Crystal record: SmScFe4Si4 (Pma2)

The starting structure is that of ScFe2Si2 (Pma2), with the Sc on one of its sites replaced by Sm.

VASP relaxed the atoms and the lattice in PBE, with PBE PAW potentials (Si, Sc_sv, Fe_pv, Sm_3), a 520 eV cutoff, Gaussian smearing of 0.1 eV and 5×4×4 k-points along the computed cell's own vectors. The spins are collinear and spin–orbit coupling is left out, so no moment has an orbital part. An atom's moment is the part within a sphere round it, so the atoms' moments needn't add up to the cell's. In a test, such moments on V to Ni lay typically 0.2 to 0.4 μB from measured ordered moments. In a test, a search of spin orders like the one below ended with antiparallel spins for three in four known antiferromagnets, and with parallel ones for seven in eight ferromagnets.

Computing times, on virtual CPUs of a shared server
Method | k-points | Work | Runs | Total CPU time
PBE (VASP) | 5×4×4 | 1 cell of 20 atoms, relaxed | 6 | 8.6 h
A total includes any relaxation, mostly from another method's geometry, and further runs for band edges, spin states, other properties or references, whose cells and meshes can differ.

The 4f electrons of Sm are frozen in the core, as in Sm³⁺, so no computed moment includes theirs. By Hund's rules the free ion has 0.71 μB, from spin and orbit together, and a crystal's field can lower that. The PBE formation energy is against the pure elements, each relaxed by the same method, and has no fitted corrections. In a test on known compounds, such values lay typically 0.05 eV per atom from measured enthalpies, and over 0.18 in one case of ten. It doesn't show whether the crystal is stable against other compounds.

The crystal is orthorhombic, Pma2 (No. 28), with a = 5.116 Å, b = 7.198 Å, c = 7.666 Å. These and the sites are of the conventional cell, and the computed one has 20 atoms.

Element | Site | Position | Spin moment in PBE, without the 4f electrons of Sm (μB)
Si | 2c | 1/4, 0.2897, 0.4209 | 0.01
Si | 2c | 3/4, 0.1957, 0.5927 | −0.01
Si | 2b | 0, 1/2, 0.9370 | 0.00
Si | 2a | 0, 0, 0.0422 | 0.00
Sc | 2c | 1/4, 0.1572, 0.7543 | −0.01
Fe | 2c | 1/4, 0.2545, 0.1104 | −0.47
Fe | 2c | 3/4, 0.2383, 0.8814 | 0.36
Fe | 2b | 0, 1/2, 0.6167 | 1.82
Fe | 2a | 0, 0, 0.3965 | −1.71
Sm | 2c | 1/4, 0.6577, 0.2479 | 0.01

Property | Method and value
Net spin moment of the 20-atom cell, without the 4f electrons of Sm | PBE gives 0.04 μB
Formation energy | PBE gives −0.566 eV/atom
Volume | PBE gives 14.11 Å³ per atom

In PBE the state given has antiparallel spins that cancel, and no gap or one of under 0.1 eV. Its spins started with sizes of 3 μB on some of the Fe. The crystal was first relaxed from a start with parallel spins, and two other patterns of signs were then tried at that geometry. The lower lay 27 meV per atom of Fe below the first state, so it was relaxed in its turn and is the one given. The first had antiparallel spins that don't cancel, with a net moment of 4.06 μB for this cell. An order that wasn't tried may lie lower. The relaxation kept the symmetry of the atoms and their starting spins. Any distortions of under 0.02 Å were then averaged out.